Crystal record: ZrTiNi4Te6 (Pm)

This crystal was derived from TiNi2Te3 (P21/m) by replacing 50% of the Ti by Zr in an ordered pattern.

We optimised the atoms and lattice with plane-wave r2SCAN+D3(BJ) in VASP, keeping the symmetry. For comparison we relaxed it with rev-vdW-DF2 (VASP) and BEEF-vdW (VASP).

Computing times, on virtual CPUs of a shared Intel Xeon server
Method | k-points | One run
r2SCAN+D3(BJ) (VASP) | 4×8×3 | 4.3 min on 12 CPUs
rev-vdW-DF2 (VASP) | 4×8×3 | 2.4 min on 12 CPUs
BEEF-vdW (VASP) | 4×8×3 | 2.2 min on 8 CPUs
r2SCAN+rVV10 (VASP) | 4×8×3 | 7.5 min on 6 CPUs
One run is the wall time to compute the 12-atom cell from scratch, at fixed geometry with those k-points, plus any analysis of its bands, orbitals and charges, which differs between methods.

The properties listed below are for a state with no moment on Ni. BEEF-vdW is a GGA with nonlocal correlation for dispersion forces, fitted with surface chemistry in mind. The density of states is a broadened average over interpolated bands, and can be 20% or more from the value at the Fermi level itself.

The crystal is monoclinic (Pm). Its primitive cell in extended XYZ format, in Å:
12
Lattice="7.307 0 0.1911 0 3.8447 0 -2.9426 0 9.7139" pbc="T T T"
Zr -0.555 2.883 6.839
Ti 4.982 0.961 3.091
Ni -0.997 2.883 4.162
Ni 5.26 0.961 5.683
Ni 4.071 2.883 0.975
Ni 0.321 0.961 8.948
Te 1.842 2.883 8.317
Te 2.66 0.961 1.7
Te 3.812 2.883 4.975
Te 0.498 0.961 4.787
Te 6.462 2.883 1.818
Te -2.168 0.961 8.135

Formation energy (eV/atom): r2SCAN+D3(BJ) gives −0.555, rev-vdW-DF2 gives −0.500, BEEF-vdW gives −0.491
Volume per atom (Å³): r2SCAN+D3(BJ) gives 22.92, rev-vdW-DF2 gives 22.96, BEEF-vdW gives 24.54
Density of states within 0.4 eV of E_F (states/eV per atom): r2SCAN+D3(BJ) gives 0.76, rev-vdW-DF2 gives 0.81, BEEF-vdW gives 0.87

It has no band gap in r2SCAN+D3(BJ), and the states at the Fermi level are mainly Ni d and Te p.

Its r2SCAN+D3(BJ) energy of mixing from TiNi2Te3 and ZrNi2Te3 in the P21/m structure is +3 meV/atom.